Relaxed structures: Al3PO7

In Al3PO7, a fraction x of the Al atoms was replaced by Ga. Every composition used one cell of 11 atoms with 3 of these sites, and the atoms and the lattice relaxed.

Al3PO7 (R3m), relaxed in BEEF-vdW (VASP):
{"group": "R3m", "cell": {"a": 7.782, "c": 6.575}, "sites": [["Al", "9b", 0.078, 0.539, 0.667], ["O", "3a", 0, 0, 0.825], ["O", "9b", 0.2067, 0.4134, 0.7724], ["O", "9b", 0.2165, 0.1082, 0.5209], ["P", "3a", 0, 0, 0.5827]]}

Al3PO7 (R3m), relaxed in r2SCAN+D4 (our DFT code):
{"group": "R3m", "cell": {"a": 7.681, "c": 6.496}, "sites": [["Al", "9b", 0.0789, 0.5394, 0.6662], ["O", "3a", 0, 0, 0.8268], ["O", "9b", 0.2062, 0.4124, 0.7719], ["O", "9b", 0.2181, 0.1091, 0.5215], ["P", "3a", 0, 0, 0.5832]]}

Al2GaPO7 (Cm), relaxed in PBEsol (our DFT code) (doubtful: the result may have an error that comes from the set-up or the analysis):
{"group": "Cm", "cell": {"a": 6.359, "b": 7.701, "c": 5.022, "beta": 110.15}, "sites": [["Al", "4b", 0.0631, 0.1932, 0.8768], ["Ga", "2a", 0.3741, 0.5, 0.2629], ["O", "2a", 0.0263, 0, 0.6533], ["O", "2a", 0.0775, 0.5, 0.2511], ["O", "2a", 0.1757, 0, 0.1728], ["O", "4b", 0.3314, 0.3057, 0.0161], ["O", "4b", 0.4262, 0.1643, 0.5853], ["P", "2a", 0.4163, 0, 0.4147]]}

Al2GaPO7 (Cm), relaxed in BEEF-vdW (VASP) (doubtful: the result may have an error that comes from the set-up or the analysis):
{"group": "Cm", "cell": {"a": 6.41, "b": 7.781, "c": 5.082, "beta": 110.24}, "sites": [["Al", "4b", 0.4383, 0.3061, 0.1259], ["Ga", "2a", 0.1267, 0, 0.7379], ["O", "2a", 0.3222, 0.5, 0.824], ["O", "2a", 0.4224, 0, 0.7441], ["O", "2a", 0.4745, 0.5, 0.3448], ["O", "4b", 0.0721, 0.3375, 0.4145], ["O", "4b", 0.1693, 0.1945, 0.9865], ["P", "2a", 0.0836, 0.5, 0.5844]]}

Al2GaPO7 (Cm), relaxed in r2SCAN+D4 (our DFT code) (doubtful: the result may have an error that comes from the set-up or the analysis):
{"group": "Cm", "cell": {"a": 6.321, "b": 7.664, "c": 5.008, "beta": 110.17}, "sites": [["Al", "4b", 0.0625, 0.1931, 0.8758], ["Ga", "2a", 0.3746, 0.5, 0.2626], ["O", "2a", 0.0265, 0, 0.6532], ["O", "2a", 0.0789, 0.5, 0.2544], ["O", "2a", 0.1759, 0, 0.1737], ["O", "4b", 0.3308, 0.3056, 0.0153], ["O", "4b", 0.4264, 0.1641, 0.5852], ["P", "2a", 0.4159, 0, 0.4147]]}

Al2GaPO7 (Cm), relaxed in LDA (CP2K) (doubtful: the result may have an error that comes from the set-up or the analysis):
{"group": "Cm", "cell": {"a": 6.307, "b": 7.623, "c": 4.991, "beta": 110.14}, "sites": [["Al", "4b", 0.4364, 0.3068, 0.1223], ["Ga", "2a", 0.1247, 0, 0.7354], ["O", "2a", 0.3254, 0.5, 0.8279], ["O", "2a", 0.4231, 0, 0.7506], ["O", "2a", 0.4721, 0.5, 0.3448], ["O", "4b", 0.0748, 0.3346, 0.4157], ["O", "4b", 0.1687, 0.1946, 0.9845], ["P", "2a", 0.0837, 0.5, 0.5852]]}

AlGa2PO7 (Cm), relaxed in r2SCAN+D4 (our DFT code) (doubtful: the result may have an error that comes from the set-up or the analysis):
{"group": "Cm", "cell": {"a": 6.255, "b": 7.911, "c": 4.99, "beta": 108.47}, "sites": [["Al", "2a", 0.1283, 0, 0.7452], ["Ga", "4b", 0.4285, 0.3076, 0.1309], ["O", "2a", 0.3237, 0.5, 0.8218], ["O", "2a", 0.4117, 0, 0.7341], ["O", "2a", 0.4817, 0.5, 0.3684], ["O", "4b", 0.085, 0.3404, 0.4165], ["O", "4b", 0.1648, 0.1857, 0.9701], ["P", "2a", 0.0868, 0.5, 0.5841]]}

AlGa2PO7 (Cm), relaxed in LDA (CP2K) (doubtful: the result may have an error that comes from the set-up or the analysis):
{"group": "Cm", "cell": {"a": 6.233, "b": 7.895, "c": 4.971, "beta": 108.24}, "sites": [["Al", "2a", 0.1268, 0, 0.7444], ["Ga", "4b", 0.4266, 0.3073, 0.1311], ["O", "2a", 0.3251, 0.5, 0.8231], ["O", "2a", 0.4115, 0, 0.7351], ["O", "2a", 0.4811, 0.5, 0.3686], ["O", "4b", 0.0887, 0.3394, 0.4173], ["O", "4b", 0.1633, 0.1855, 0.9686], ["P", "2a", 0.0871, 0.5, 0.5836]]}

Ga3PO7 (R3m), relaxed in BEEF-vdW (VASP):
{"group": "R3m", "cell": {"a": 8.031, "c": 6.829}, "sites": [["Ga", "9b", 0.0726, 0.5363, 0.6651], ["O", "3a", 0, 0, 0.8189], ["O", "9b", 0.2073, 0.4146, 0.7692], ["O", "9b", 0.2115, 0.1058, 0.527], ["P", "3a", 0, 0, 0.586]]}

Ga3PO7 (R3m), relaxed in r2SCAN+D4 (our DFT code):
{"group": "R3m", "cell": {"a": 7.878, "c": 6.727}, "sites": [["Ga", "9b", 0.0734, 0.5367, 0.6635], ["O", "3a", 0, 0, 0.8214], ["O", "9b", 0.2069, 0.4138, 0.7689], ["O", "9b", 0.2141, 0.1071, 0.5276], ["P", "3a", 0, 0, 0.5871]]}
